Relaxed structures: ZnMoO4

In ZnMoO4, every Zn atom was replaced by Mg, Ca or Hg. Each began in the structure of ZnMoO4, and the atoms and the lattice relaxed within its symmetry.

ZnMoO4 (P21/c), relaxed in r2SCAN+D3(BJ)-ATM (our DFT code):
{"group": "P2_1/c", "cell": {"a": 6.009, "b": 10.213, "c": 11.788, "beta": 120.47}, "sites": [["Mo", "4e", 0.1715, 0.193, 0.1608], ["O", "4e", 0.0007, 0.7019, 0.5122], ["O", "4e", 0.0009, 0.7237, 0.7772], ["O", "4e", 0.209, 0.0278, 0.2092], ["O", "4e", 0.4775, 0.2348, 0.7221], ["Zn", "4e", 0.1857, 0.6596, 0.6965]]}

ZnMoO4 (P21/c), relaxed in HISS (our DFT code):
{"group": "P2_1/c", "cell": {"a": 5.987, "b": 10.199, "c": 11.751, "beta": 120.42}, "sites": [["Mo", "4e", 0.1713, 0.192, 0.1606], ["O", "4e", 0.0024, 0.7272, 0.7786], ["O", "4e", 0.0036, 0.2012, 0.9896], ["O", "4e", 0.208, 0.0281, 0.207], ["O", "4e", 0.4744, 0.2361, 0.7232], ["Zn", "4e", 0.1862, 0.6606, 0.6968]]}

MgMoO4 (P21/c), relaxed in BEEF-vdW (VASP):
{"group": "P2_1/c", "cell": {"a": 6.114, "b": 10.358, "c": 12.019, "beta": 120.45}, "sites": [["Mg", "4e", 0.186, 0.163, 0.194], ["Mo", "4e", 0.1693, 0.692, 0.6613], ["O", "4e", 0.0013, 0.7056, 0.4908], ["O", "4e", 0.0029, 0.2293, 0.2761], ["O", "4e", 0.2041, 0.5263, 0.7038], ["O", "4e", 0.4731, 0.7364, 0.2252]]}

MgMoO4 (P21/c), relaxed in r2SCAN+D3(BJ)-ATM (our DFT code):
{"group": "P2_1/c", "cell": {"a": 6.047, "b": 10.269, "c": 11.9, "beta": 120.45}, "sites": [["Mg", "4e", 0.1866, 0.6643, 0.6925], ["Mo", "4e", 0.1688, 0.19, 0.1629], ["O", "4e", 0.0003, 0.7049, 0.5079], ["O", "4e", 0.0037, 0.7324, 0.7735], ["O", "4e", 0.2051, 0.0239, 0.2048], ["O", "4e", 0.4731, 0.2377, 0.7272]]}

MgMoO4 (P21/c), relaxed in HISS (our DFT code):
{"group": "P2_1/c", "cell": {"a": 6.015, "b": 10.252, "c": 11.856, "beta": 120.42}, "sites": [["Mg", "4e", 0.1874, 0.6659, 0.6916], ["Mo", "4e", 0.1684, 0.1879, 0.1641], ["O", "4e", 0.0004, 0.2032, 0.9949], ["O", "4e", 0.0032, 0.7367, 0.7722], ["O", "4e", 0.2048, 0.0232, 0.2042], ["O", "4e", 0.4702, 0.24, 0.7284]]}

MgMoO4 (P21/c), relaxed in LDA (CP2K):
{"group": "P2_1/c", "cell": {"a": 6.038, "b": 10.288, "c": 11.852, "beta": 120.44}, "sites": [["Mg", "4e", 0.1901, 0.6597, 0.696], ["Mo", "4e", 0.1677, 0.1918, 0.1614], ["O", "4e", 0.0032, 0.6989, 0.511], ["O", "4e", 0.0079, 0.7273, 0.7779], ["O", "4e", 0.2112, 0.0278, 0.2112], ["O", "4e", 0.4701, 0.2335, 0.7224]]}

CaMoO4 (P21/c), relaxed in HSE06 (our DFT code):
{"group": "P2_1/c", "cell": {"a": 6.509, "b": 11.085, "c": 12.792, "beta": 120.43}, "sites": [["Ca", "4e", 0.1872, 0.663, 0.6954], ["Mo", "4e", 0.1695, 0.1902, 0.161], ["O", "4e", 0.0095, 0.2366, 0.7188], ["O", "4e", 0.0135, 0.2011, 0.0027], ["O", "4e", 0.2038, 0.0377, 0.2023], ["O", "4e", 0.4505, 0.2428, 0.7198]]}

CaMoO4 (P21/c), relaxed in PBEsol (our DFT code):
{"group": "P2_1/c", "cell": {"a": 6.505, "b": 11.057, "c": 12.768, "beta": 120.43}, "sites": [["Ca", "4e", 0.1865, 0.6623, 0.6961], ["Mo", "4e", 0.1702, 0.191, 0.1604], ["O", "4e", 0.009, 0.2341, 0.7182], ["O", "4e", 0.013, 0.2013, 0.0005], ["O", "4e", 0.2043, 0.0372, 0.2029], ["O", "4e", 0.4537, 0.2417, 0.7194]]}

CaMoO4 (P21/c), relaxed in r2SCAN (our DFT code):
{"group": "P2_1/c", "cell": {"a": 6.53, "b": 11.099, "c": 12.819, "beta": 120.44}, "sites": [["Ca", "4e", 0.1872, 0.6629, 0.6963], ["Mo", "4e", 0.1695, 0.1904, 0.1602], ["O", "4e", 0.0091, 0.2354, 0.718], ["O", "4e", 0.0129, 0.201, 0.001], ["O", "4e", 0.2036, 0.0372, 0.2023], ["O", "4e", 0.4517, 0.2425, 0.7191]]}

CaMoO4 (P21/c), relaxed in r2SCAN+D3(BJ)-ATM (our DFT code):
{"group": "P2_1/c", "cell": {"a": 6.529, "b": 11.065, "c": 12.802, "beta": 120.51}, "sites": [["Ca", "4e", 0.1878, 0.6633, 0.6959], ["Mo", "4e", 0.1689, 0.1906, 0.1606], ["O", "4e", 0.0087, 0.2353, 0.7187], ["O", "4e", 0.0118, 0.202, 0.0012], ["O", "4e", 0.2032, 0.0369, 0.2024], ["O", "4e", 0.4512, 0.2421, 0.7198]]}

CaMoO4 (P21/c), relaxed in LDA (CP2K):
{"group": "P2_1/c", "cell": {"a": 6.49, "b": 10.998, "c": 12.73, "beta": 120.49}, "sites": [["Ca", "4e", 0.188, 0.6641, 0.6964], ["Mo", "4e", 0.1686, 0.1899, 0.16], ["O", "4e", 0.0073, 0.2355, 0.7187], ["O", "4e", 0.0103, 0.2018, 0.9995], ["O", "4e", 0.2029, 0.0348, 0.2019], ["O", "4e", 0.4534, 0.2425, 0.7197]]}
